Monoclinic Pb3Ge7 from first principles

Pb3Ge7 was derived from Sn3Ge7 (Cm; itself made from Ge by substitution) by replacing Sn by Pb.

PBE: plane-wave DFT (GPAW), gave the structure
PET-MAD-S 1.6: machine-learned potential, relaxed for itself

Computing times, on virtual CPUs of a shared server
Method | k-points | One run
PBE (GPAW) | 7×7×7 | 5.2 min on 8 CPUs
PET-MAD-S 1.6 | n/a | under 1 s on 1 CPU
One run is the wall time to compute the 10-atom cell from scratch, at fixed geometry with those k-points, plus any analysis of its bands, orbitals and charges, which differs between methods.

The density of states is a broadened average over interpolated bands, and can be 20% or more from the value at the Fermi level itself.

Property | Method and value
Formation energy (eV/atom) | PBE gives 0.159, PET-MAD-S 1.6 gives 0.162
Volume per atom (Å³) | PBE gives 29.02, PET-MAD-S 1.6 gives 28.05
Bulk modulus (GPa) | PET-MAD-S 1.6 gives 48
Density of states at E_F (states/eV per atom) | PBE gives 0.12

It has no band gap in PBE, and the states at the Fermi level are mainly Ge p and Pb p.

At 0 K, PET-MAD-S 1.6 finds no imaginary vibration in a supercell of 80 atoms. In PBE it is unstable against its elements.

The crystal is monoclinic (Cm). Its primitive cell in extended XYZ format, in Å:
10
Lattice="0 -4.2447 0 -7.186 2.1223 -0.0277 -1.9962 2.1223 -9.5212" pbc="T T T"
Ge -6.472 0 -4.104
Ge -7.208 2.122 -5.319
Ge -5.764 2.122 -7.397
Ge -3.474 -2.122 -2.179
Ge -4.015 0 -3.477
Ge -2.584 0 -5.585
Ge -3.332 -2.122 -6.784
Pb -2.089 -2.122 -9.248
Pb -0.766 -2.122 -1.739
Pb -6.315 0 -9.033